Relaxed structures: NbTe4

In NbTe4, one Nb atom in 6 was replaced by Ge, Er or Lu. All runs used one cell of 30 atoms, in which the atoms and the lattice relaxed.

NbTe4 (C2/c), relaxed in vdW-DF2 (VASP):
{"group": "C2/c", "cell": {"a": 9.707, "b": 9.722, "c": 7.171, "beta": 90.09}, "sites": [["Nb", "4e", 0, 0, 0.25], ["Te", "8f", 0.0908, 0.2303, 0.5001], ["Te", "8f", 0.23, 0.0906, 0.0002]]}

Ge substituting for Nb in NbTe4 (C2/c), 1 in 6, relaxed in PBEsol (our DFT code):
{"group": "C2", "cell": {"a": 16.281, "b": 9.203, "c": 11.673, "beta": 93.57}, "sites": [["Ge", "2a", 0, 0.8465, 0], ["Nb", "2b", 0, 0.4239, 0.5], ["Nb", "4c", 0.1558, 0.4201, 0.3415], ["Nb", "4c", 0.1837, 0.92, 0.8118], ["Te", "4c", 0.0045, 0.5128, 0.7356], ["Te", "4c", 0.0138, 0.8335, 0.7591], ["Te", "4c", 0.0457, 0.1834, 0.3634], ["Te", "4c", 0.0576, 0.143, 0.8441], ["Te", "4c", 0.1116, 0.6605, 0.4768], ["Te", "4c", 0.1354, 0.6713, 0.9638], ["Te", "4c", 0.1607, 0.3273, 0.1018], ["Te", "4c", 0.1613, 0.0087, 0.0494], ["Te", "4c", 0.1631, 0.3324, 0.5752], ["Te", "4c", 0.1784, 0.0131, 0.5843], ["Te", "4c", 0.2108, 0.6576, 0.1963], ["Te", "4c", 0.2296, 0.6812, 0.6823]]}

Ge substituting for Nb in NbTe4 (C2/c), 1 in 6, relaxed in vdW-DF2 (VASP):
{"group": "C2", "cell": {"a": 17.469, "b": 9.746, "c": 12.327, "beta": 94.02}, "sites": [["Ge", "2a", 0, 0.8487, 0], ["Nb", "2b", 0, 0.4203, 0.5], ["Nb", "4c", 0.1537, 0.4192, 0.3429], ["Nb", "4c", 0.1855, 0.9221, 0.8119], ["Te", "4c", 0.002, 0.5127, 0.7324], ["Te", "4c", 0.0193, 0.8339, 0.7591], ["Te", "4c", 0.0471, 0.1858, 0.3634], ["Te", "4c", 0.0587, 0.1381, 0.8396], ["Te", "4c", 0.1104, 0.653, 0.4771], ["Te", "4c", 0.1324, 0.6761, 0.9711], ["Te", "4c", 0.1608, 0.3327, 0.5722], ["Te", "4c", 0.1626, 0.011, 0.0472], ["Te", "4c", 0.1632, 0.3248, 0.1039], ["Te", "4c", 0.1822, 0.014, 0.5884], ["Te", "4c", 0.2103, 0.6535, 0.1969], ["Te", "4c", 0.2291, 0.6888, 0.683]]}

Ge substituting for Nb in NbTe4 (C2/c), 1 in 6, relaxed in r2SCAN (our DFT code):
{"group": "C2", "cell": {"a": 16.707, "b": 9.397, "c": 11.903, "beta": 93.43}, "sites": [["Ge", "2a", 0, 0.8314, 0], ["Nb", "2b", 0, 0.4228, 0.5], ["Nb", "4c", 0.1565, 0.4196, 0.3407], ["Nb", "4c", 0.1833, 0.9203, 0.8136], ["Te", "4c", 0.0001, 0.5185, 0.7317], ["Te", "4c", 0.0167, 0.8422, 0.7651], ["Te", "4c", 0.0475, 0.1871, 0.3647], ["Te", "4c", 0.0559, 0.1443, 0.8364], ["Te", "4c", 0.1125, 0.6535, 0.4785], ["Te", "4c", 0.1343, 0.669, 0.969], ["Te", "4c", 0.1513, 0.0087, 0.0433], ["Te", "4c", 0.1616, 0.3315, 0.5722], ["Te", "4c", 0.1638, 0.3237, 0.1032], ["Te", "4c", 0.1804, 0.0152, 0.5894], ["Te", "4c", 0.2115, 0.653, 0.194], ["Te", "4c", 0.2275, 0.6863, 0.6826]]}

Ge substituting for Nb in NbTe4 (C2/c), 1 in 6, relaxed in HSE06 (our DFT code):
{"group": "C2", "cell": {"a": 16.662, "b": 9.264, "c": 11.702, "beta": 93.84}, "sites": [["Ge", "2a", 0, 0.8802, 0], ["Nb", "2b", 0, 0.4166, 0.5], ["Nb", "4c", 0.154, 0.4179, 0.3423], ["Nb", "4c", 0.1833, 0.9216, 0.8137], ["Te", "4c", 0.0035, 0.5095, 0.7345], ["Te", "4c", 0.0165, 0.8212, 0.7561], ["Te", "4c", 0.0458, 0.1813, 0.3587], ["Te", "4c", 0.0586, 0.1373, 0.8455], ["Te", "4c", 0.1109, 0.6531, 0.4796], ["Te", "4c", 0.1286, 0.6874, 0.9696], ["Te", "4c", 0.1612, 0.3259, 0.5738], ["Te", "4c", 0.1644, 0.3262, 0.1011], ["Te", "4c", 0.1676, 0.0176, 0.0555], ["Te", "4c", 0.1804, 0.0128, 0.5858], ["Te", "4c", 0.2098, 0.6539, 0.1947], ["Te", "4c", 0.228, 0.686, 0.6818]]}

Lu substituting for Nb in NbTe4 (C2/c), 1 in 6, relaxed in PBEsol (our DFT code):
{"group": "C2", "cell": {"a": 16.536, "b": 9.219, "c": 11.455, "beta": 92.79}, "sites": [["Lu", "2a", 0, 0.9145, 0], ["Nb", "2b", 0, 0.416, 0.5], ["Nb", "4c", 0.1567, 0.4174, 0.3405], ["Nb", "4c", 0.1823, 0.9176, 0.8164], ["Te", "4c", 0.0011, 0.5081, 0.739], ["Te", "4c", 0.015, 0.8226, 0.7502], ["Te", "4c", 0.0481, 0.1795, 0.3575], ["Te", "4c", 0.0621, 0.1498, 0.8472], ["Te", "4c", 0.1105, 0.6542, 0.4799], ["Te", "4c", 0.1229, 0.6826, 0.9689], ["Te", "4c", 0.1601, 0.3263, 0.5766], ["Te", "4c", 0.1655, 0.3251, 0.0975], ["Te", "4c", 0.169, 0.0102, 0.0638], ["Te", "4c", 0.1803, 0.008, 0.5842], ["Te", "4c", 0.2118, 0.653, 0.1935], ["Te", "4c", 0.2285, 0.6805, 0.6832]]}

Lu substituting for Nb in NbTe4 (C2/c), 1 in 6, relaxed in vdW-DF2 (VASP):
{"group": "C2", "cell": {"a": 17.533, "b": 9.744, "c": 12.155, "beta": 93.17}, "sites": [["Lu", "2a", 0, 0.9146, 0], ["Nb", "2b", 0, 0.4161, 0.5], ["Nb", "4c", 0.1551, 0.4172, 0.342], ["Nb", "4c", 0.1845, 0.9178, 0.815], ["Te", "4c", 0.0002, 0.509, 0.2643], ["Te", "4c", 0.0168, 0.8217, 0.7545], ["Te", "4c", 0.048, 0.1833, 0.358], ["Te", "4c", 0.0613, 0.1438, 0.8454], ["Te", "4c", 0.1109, 0.6495, 0.479], ["Te", "4c", 0.1229, 0.6885, 0.9709], ["Te", "4c", 0.1589, 0.3262, 0.5728], ["Te", "4c", 0.1662, 0.324, 0.101], ["Te", "4c", 0.1669, 0.0112, 0.0602], ["Te", "4c", 0.1816, 0.0076, 0.5882], ["Te", "4c", 0.2115, 0.649, 0.1935], ["Te", "4c", 0.2281, 0.6857, 0.6831]]}

Lu substituting for Nb in NbTe4 (C2/c), 1 in 6, relaxed in r2SCAN (our DFT code):
{"group": "C2", "cell": {"a": 16.917, "b": 9.387, "c": 11.71, "beta": 93.27}, "sites": [["Lu", "2a", 0, 0.9147, 0], ["Nb", "2b", 0, 0.4161, 0.5], ["Nb", "4c", 0.1559, 0.4172, 0.3414], ["Nb", "4c", 0.1825, 0.9177, 0.8163], ["Te", "4c", 0.0002, 0.5104, 0.2642], ["Te", "4c", 0.0162, 0.8204, 0.7536], ["Te", "4c", 0.0474, 0.1834, 0.3567], ["Te", "4c", 0.0609, 0.1452, 0.8454], ["Te", "4c", 0.1114, 0.6499, 0.4806], ["Te", "4c", 0.1232, 0.6872, 0.9713], ["Te", "4c", 0.1592, 0.3247, 0.5735], ["Te", "4c", 0.167, 0.3225, 0.1007], ["Te", "4c", 0.1673, 0.0122, 0.0609], ["Te", "4c", 0.1812, 0.0098, 0.5878], ["Te", "4c", 0.2116, 0.6488, 0.1922], ["Te", "4c", 0.2274, 0.6853, 0.6824]]}

Lu substituting for Nb in NbTe4 (C2/c), 1 in 6, relaxed in HSE06 (our DFT code):
{"group": "C2", "cell": {"a": 16.734, "b": 9.291, "c": 11.615, "beta": 93.2}, "sites": [["Lu", "2a", 0, 0.915, 0], ["Nb", "2b", 0, 0.4156, 0.5], ["Nb", "4c", 0.1574, 0.4172, 0.3401], ["Nb", "4c", 0.1828, 0.9179, 0.8155], ["Te", "4c", 0.0001, 0.5104, 0.2644], ["Te", "4c", 0.0163, 0.8202, 0.7512], ["Te", "4c", 0.048, 0.1819, 0.3573], ["Te", "4c", 0.0606, 0.1474, 0.8424], ["Te", "4c", 0.112, 0.6503, 0.4814], ["Te", "4c", 0.1249, 0.686, 0.9719], ["Te", "4c", 0.16, 0.3242, 0.5733], ["Te", "4c", 0.1668, 0.3226, 0.1001], ["Te", "4c", 0.1687, 0.0126, 0.0605], ["Te", "4c", 0.1803, 0.0095, 0.5861], ["Te", "4c", 0.2119, 0.6511, 0.1927], ["Te", "4c", 0.227, 0.6833, 0.682]]}
